Relaxed structures from a DFT study of interstitial Mn in TiO2 (I41/amd)

They can include metastable forms and reference structures, such as a clean host or a free molecule. Learned potentials proposed many of the starting structures, and made any amorphous part.

A periodic cell (MnO48Ti24, charge +7), relaxed in DD-RSH-CAM:
73
Lattice="0 0 9.58 -7.5551 7.5551 0 -9.4438 -1.8888 4.79" pbc="T T T"
Ti -3.705 2.853 1.096
Ti -7.368 6.732 1.158
O -9.439 6.313 1.401
O -5.589 2.799 1.655
O -7.622 2.761 3.082
O -11.3 6.673 3.08
O -7.6 6.698 3.081
O -3.805 2.854 3.34
Ti -5.668 -0.96 3.588
Ti -9.475 2.73 3.632
Ti -9.478 6.707 3.625
Ti -5.849 2.854 3.65
O -9.437 0.911 3.994
O -5.629 0.961 4.022
O -1.934 0.992 3.984
O -13.142 4.725 3.997
O -9.447 4.722 3.965
O -5.723 4.71 3.997
O -5.622 -0.953 5.538
O -13.156 2.848 5.527
O -9.449 2.815 5.484
O -9.472 6.633 5.479
O -9.468 -0.935 5.561
O -5.813 2.843 5.572
Ti -9.448 4.725 5.768
Ti -5.651 0.939 5.892
Ti -13.196 4.738 5.931
Ti -5.705 4.719 5.93
Ti -9.407 0.921 5.95
Ti -1.907 0.956 5.978
O -7.531 0.896 6.439
O -11.341 0.958 6.448
O -3.798 0.994 6.448
O -15.06 4.713 6.352
O -11.202 4.728 6.53
O -7.702 4.729 6.539
O -1.854 0.86 7.94
O -9.437 1.025 7.941
O -13.297 4.722 7.934
O -5.597 4.738 7.935
O -5.651 0.924 8.11
Ti -7.651 0.924 8.381
Ti -3.611 0.91 8.384
Ti -11.23 0.974 8.371
Ti -15.201 4.748 8.393
Ti -11.571 4.731 8.351
Ti -7.328 4.708 8.36
O -9.446 4.686 8.669
O -7.545 -0.936 8.792
O -11.494 2.819 8.796
O -7.36 2.801 8.802
O -3.761 2.818 8.809
O -11.467 6.618 8.796
O -7.442 6.588 8.815
O -15.203 4.7 10.31
Mn -9.443 4.702 10.339
O -11.239 0.931 10.371
O -7.652 0.922 10.366
O -3.668 0.953 10.374
O -11.277 4.716 10.39
O -7.611 4.694 10.398
Ti -11.54 2.698 10.727
Ti -7.329 2.679 10.723
Ti -7.623 -0.978 10.762
Ti -11.531 6.742 10.756
O -9.449 3.095 10.972
O -13.287 2.812 11.139
O -9.455 -0.979 11.198
O -5.715 -0.94 11.169
O -7.531 -0.962 12.736
O -11.31 2.761 12.655
Ti -9.384 -0.997 13.125
Ti -13.152 2.847 13.184

A periodic cell (MnO48Ti24, charge +6, net moment 1 μB), relaxed in DD-RSH-CAM:
73
Lattice="0 0 9.58 -7.5551 7.5551 0 -9.4438 -1.8888 4.79" pbc="T T T"
Ti -3.717 2.862 1.084
Ti -7.405 6.753 1.167
O -9.448 6.435 1.444
O -5.595 2.834 1.649
O -7.607 2.736 3.095
O -11.318 6.701 3.093
O -7.589 6.687 3.089
O -3.784 2.859 3.332
Ti -5.704 -0.922 3.588
Ti -9.468 2.708 3.594
Ti -5.826 2.819 3.639
Ti -9.488 6.732 3.583
O -9.447 4.72 3.899
O -9.465 0.901 3.975
O -5.639 0.955 4.005
O -1.909 0.996 3.956
O -13.14 4.73 4.007
O -5.713 4.7 4.006
O -5.628 -0.953 5.541
O -9.467 -0.925 5.546
O -9.453 2.815 5.459
O -13.153 2.857 5.534
O -9.469 6.628 5.453
O -5.797 2.841 5.569
Ti -9.448 4.726 5.729
Ti -5.669 4.698 5.927
Ti -13.222 4.755 5.928
Ti -9.404 0.933 5.961
Ti -5.656 0.938 5.97
Ti -1.916 0.943 5.987
O -15.069 4.722 6.349
O -7.553 0.907 6.387
O -11.341 0.955 6.446
O -3.778 0.986 6.39
O -11.169 4.732 6.56
O -7.738 4.72 6.566
O -5.651 0.92 7.932
O -1.899 0.867 7.923
O -9.394 1.006 7.933
O -13.299 4.714 7.94
O -5.588 4.739 7.94
Ti -7.486 0.901 8.335
Ti -3.761 0.918 8.334
Ti -11.163 0.967 8.354
Ti -15.209 4.738 8.398
Ti -11.581 4.737 8.368
Ti -7.312 4.706 8.371
O -7.569 -0.959 8.791
O -11.398 2.848 8.808
O -7.455 2.847 8.824
O -3.742 2.836 8.804
O -9.443 4.699 8.757
O -11.382 6.581 8.813
O -7.522 6.57 8.82
O -7.539 0.901 10.337
O -3.774 0.967 10.339
O -15.207 4.691 10.319
O -11.259 0.919 10.355
O -11.272 4.713 10.472
Mn -9.441 4.709 10.533
O -7.614 4.712 10.477
Ti -11.494 2.677 10.732
Ti -7.359 2.664 10.728
Ti -7.618 -0.994 10.765
Ti -11.51 6.753 10.77
O -9.439 2.986 11.011
O -13.272 2.816 11.134
O -9.46 -0.964 11.191
O -5.715 -0.973 11.177
O -7.557 -0.973 12.737
O -11.315 2.761 12.662
Ti -9.454 -0.988 13.112
Ti -13.142 2.863 13.187

A periodic cell (MnO48Ti24, charge +5, net moment 2 μB), relaxed in DD-RSH-CAM:
73
Lattice="0 0 9.58 -7.5551 7.5551 0 -9.4438 -1.8888 4.79" pbc="T T T"
Ti -3.716 2.867 1.184
Ti -7.397 6.752 1.169
O -9.446 6.449 1.442
O -5.622 2.848 1.6
O -7.577 2.727 3.1
O -11.312 6.703 3.099
O -7.585 6.682 3.085
O -3.773 2.865 3.156
Ti -5.708 -0.929 3.596
Ti -9.408 2.692 3.593
Ti -5.629 2.807 3.595
Ti -9.483 6.74 3.593
O -9.44 4.717 3.909
O -9.456 0.892 3.967
O -5.664 0.939 4.007
O -1.876 0.986 3.967
O -13.136 4.725 4.013
O -5.745 4.708 4.012
O -9.447 -0.925 5.549
O -13.14 2.85 5.532
O -9.43 2.817 5.462
O -5.706 2.834 5.549
O -9.469 6.618 5.463
O -5.636 -0.953 5.55
Ti -9.444 4.717 5.73
Ti -13.212 4.745 5.913
Ti -5.675 4.69 5.912
Ti -9.414 0.938 5.99
Ti -5.667 0.94 5.979
Ti -1.92 0.941 5.989
O -15.063 4.71 6.348
O -7.554 0.927 6.396
O -11.315 0.956 6.402
O -3.781 0.963 6.396
O -11.172 4.729 6.56
O -7.72 4.708 6.561
O -5.667 0.935 7.936
O -1.901 0.871 7.923
O -9.433 0.999 7.923
O -13.296 4.716 7.946
O -5.593 4.72 7.944
Ti -7.549 0.919 8.341
Ti -11.315 0.976 8.325
Ti -3.786 0.961 8.34
Ti -15.209 4.731 8.403
Ti -11.581 4.745 8.377
Ti -7.307 4.689 8.378
O -7.58 -0.957 8.792
O -7.501 2.847 8.825
O -3.751 2.836 8.791
O -11.361 2.87 8.82
O -9.446 4.715 8.754
O -11.386 6.587 8.826
O -7.528 6.564 8.822
O -11.334 0.916 10.338
O -7.556 0.901 10.341
O -3.782 0.979 10.341
O -15.202 4.696 10.323
O -11.273 4.722 10.482
Mn -9.445 4.717 10.549
O -7.617 4.712 10.48
Ti -11.493 2.683 10.747
Ti -7.618 -0.989 10.763
Ti -3.952 -0.784 10.774
Ti -7.384 2.664 10.775
O -9.444 2.986 11.022
O -13.27 2.839 11.137
O -9.464 -0.956 11.192
O -5.714 -0.963 11.18
O -7.561 -0.992 12.736
O -11.303 2.749 12.664
Ti -9.465 -0.987 13.115
Ti -13.124 2.814 13.193

A periodic cell (MnO48Ti24, charge +2, net moment 3 μB), relaxed in DD-RSH-CAM:
73
Lattice="0 0 9.58 -7.5551 7.5551 0 -9.4438 -1.8888 4.79" pbc="T T T"
Ti -3.732 2.874 1.19
Ti -7.431 6.738 1.19
O -9.462 6.492 1.517
O -5.639 2.846 1.614
O -7.565 2.764 3.127
O -11.33 6.672 3.141
O -7.583 6.659 3.111
O -3.779 2.835 3.162
Ti -5.689 -0.951 3.605
Ti -9.437 2.761 3.587
Ti -5.649 2.817 3.604
Ti -9.457 6.673 3.587
O -9.443 0.931 3.995
O -5.666 0.94 4.018
O -1.885 0.945 4.001
O -13.189 4.722 3.992
O -9.446 4.713 3.994
O -5.717 4.707 4.008
O -5.668 -0.948 5.549
O -13.211 2.846 5.542
O -9.429 2.824 5.514
O -9.441 6.604 5.516
O -9.464 -0.913 5.56
O -5.676 2.828 5.552
Ti -9.466 4.716 5.865
Ti -5.694 4.702 5.949
Ti -5.663 0.936 5.98
Ti -1.908 0.914 5.994
Ti -9.426 0.961 5.992
Ti -13.176 4.733 5.972
O -15.11 4.723 6.345
O -11.276 4.72 6.349
O -7.554 0.944 6.404
O -3.779 0.931 6.41
O -11.323 0.977 6.415
O -7.597 4.713 6.431
O -5.665 0.932 7.937
O -1.89 0.906 7.941
O -9.435 0.968 7.939
O -13.321 4.71 7.887
O -5.633 4.718 7.924
Ti -11.38 4.73 8.343
O -9.358 4.711 8.268
Ti -7.494 4.708 8.322
Ti -7.544 0.935 8.354
Ti -3.783 0.942 8.369
Ti -11.327 0.965 8.364
Ti -15.116 4.717 8.372
O -7.568 -0.948 8.805
O -11.37 2.788 8.848
O -7.46 2.817 8.829
O -3.768 2.836 8.812
O -7.484 6.615 8.819
O -11.383 6.654 8.853
O -15.133 4.704 10.328
O -11.336 0.896 10.372
O -7.565 0.912 10.356
O -3.781 0.987 10.379
Mn -9.467 4.716 10.383
O -7.62 4.718 10.4
O -11.288 4.715 10.491
Ti -7.601 -0.995 10.76
Ti -11.471 2.698 10.775
Ti -7.419 2.692 10.775
Ti -11.477 6.747 10.78
O -9.441 2.941 11.1
O -9.452 -0.969 11.197
O -5.705 -0.946 11.189
O -13.254 2.82 11.164
O -7.557 -0.953 12.735
O -11.323 2.765 12.711
Ti -9.444 -0.971 13.139
Ti -13.216 2.833 13.182

A periodic cell (MnO48Ti24, charge +1, net moment 4 μB), relaxed in DD-RSH-CAM:
73
Lattice="0 0 9.58 -7.5551 7.5551 0 -9.4438 -1.8888 4.79" pbc="T T T"
Ti -3.731 2.848 1.186
Ti -7.46 6.711 1.186
O -5.622 2.808 1.627
O -9.449 6.533 1.579
O -11.352 6.607 3.131
O -7.552 6.611 3.14
O -7.507 2.797 3.176
O -3.757 2.819 3.156
Ti -5.69 -0.936 3.604
Ti -9.416 2.818 3.602
Ti -5.634 2.821 3.614
Ti -9.471 6.604 3.583
O -9.435 0.947 4.013
O -5.647 0.938 4.017
O -1.882 0.888 3.971
O -13.223 4.727 4.014
O -9.424 4.704 4.024
O -5.648 4.718 4.026
O -5.681 -0.944 5.55
O -9.461 6.577 5.542
O -9.446 -0.929 5.557
O -13.225 2.836 5.565
O -9.434 2.838 5.568
O -5.672 2.822 5.559
Ti -13.231 4.721 5.935
Ti -5.666 0.94 5.987
Ti -1.903 0.922 5.952
Ti -9.437 0.979 5.987
Ti -9.437 4.728 6.017
Ti -5.639 4.707 5.967
O -11.321 0.945 6.384
O -7.554 0.945 6.407
O -3.784 0.929 6.397
O -11.348 4.727 6.408
O -7.566 4.719 6.433
O -15.101 4.754 6.392
O -9.437 0.942 7.94
O -1.891 0.937 7.931
O -5.67 0.953 7.94
O -13.269 4.72 7.934
O -9.464 4.726 8.044
O -5.664 4.722 7.985
Ti -3.77 0.936 8.348
Ti -11.464 4.715 8.315
Ti -7.438 4.713 8.334
Ti -11.325 0.945 8.369
Ti -7.554 0.948 8.354
Ti -15.155 4.727 8.402
O -7.567 -0.947 8.804
O -11.343 2.826 8.76
O -7.536 2.825 8.822
O -3.76 2.836 8.799
O -11.375 6.632 8.777
O -7.542 6.618 8.814
O -11.344 0.845 10.283
O -7.543 0.924 10.348
O -3.779 0.961 10.333
O -15.136 4.723 10.343
Mn -9.474 4.67 10.29
O -11.461 4.791 10.321
O -7.472 4.722 10.354
Ti -7.6 -0.967 10.769
Ti -11.399 2.739 10.775
Ti -7.427 2.725 10.799
Ti -11.467 6.695 10.76
O -9.453 -0.954 11.194
O -5.711 -0.898 11.199
O -13.309 2.815 11.243
O -9.36 2.872 11.209
O -7.57 -0.953 12.741
O -11.324 2.83 12.773
Ti -9.458 -0.947 13.151
Ti -13.172 2.812 13.176

A periodic cell (MnO48Ti24, charge +5, atomic moments summing to 2 μB), relaxed in r2SCAN:
73
Lattice="0 0 9.58 -7.5551 7.5551 0 -9.4438 -1.8888 4.79" pbc="T T T"
Ti -3.703 2.873 1.192
Ti -7.37 6.728 1.161
O -9.448 6.351 1.419
O -5.606 2.856 1.58
O -7.58 2.738 3.109
O -11.309 6.689 3.107
O -7.596 6.669 3.09
O -3.774 2.857 3.186
Ti -5.7 -0.932 3.599
Ti -9.413 2.713 3.614
Ti -5.638 2.811 3.597
Ti -9.481 6.717 3.614
O -9.437 4.716 3.917
O -9.456 0.896 3.958
O -5.661 0.939 3.988
O -1.873 0.98 3.957
O -13.113 4.726 3.99
O -5.758 4.708 3.989
O -9.428 2.818 5.508
O -9.479 6.615 5.509
O -5.612 -0.953 5.575
O -9.51 -0.937 5.582
O -5.738 2.835 5.574
O -13.124 2.854 5.558
Ti -9.443 4.715 5.755
Ti -13.173 4.742 5.929
Ti -5.712 4.693 5.927
Ti -9.416 0.931 5.999
Ti -5.666 0.94 5.982
Ti -1.918 0.944 5.997
O -15.045 4.703 6.337
O -7.554 0.899 6.374
O -11.305 0.974 6.393
O -3.782 1.003 6.375
O -11.196 4.728 6.526
O -7.697 4.712 6.529
O -1.906 0.847 7.955
O -5.667 0.931 7.961
O -9.428 1.011 7.956
O -13.291 4.703 7.968
O -5.596 4.731 7.965
Ti -11.312 0.98 8.341
Ti -3.788 0.966 8.349
Ti -7.546 0.916 8.35
Ti -15.195 4.72 8.4
Ti -11.54 4.747 8.374
Ti -7.345 4.687 8.375
O -9.445 4.715 8.699
O -7.569 -0.961 8.78
O -7.455 2.829 8.806
O -3.758 2.84 8.779
O -11.399 2.858 8.802
O -11.43 6.605 8.806
O -7.486 6.575 8.805
O -15.23 4.692 10.349
O -11.278 0.927 10.37
O -7.612 0.905 10.373
O -3.728 0.976 10.374
Mn -9.445 4.718 10.38
O -11.289 4.726 10.463
O -7.601 4.708 10.463
Ti -11.518 2.706 10.739
Ti -7.632 -0.995 10.768
Ti -7.368 2.679 10.761
Ti -11.525 6.755 10.759
O -9.441 3.084 11
O -13.288 2.854 11.125
O -9.475 -0.962 11.183
O -5.731 -0.968 11.158
O -11.293 2.759 12.669
O -7.56 -0.99 12.766
Ti -9.468 -0.992 13.13
Ti -13.137 2.826 13.192
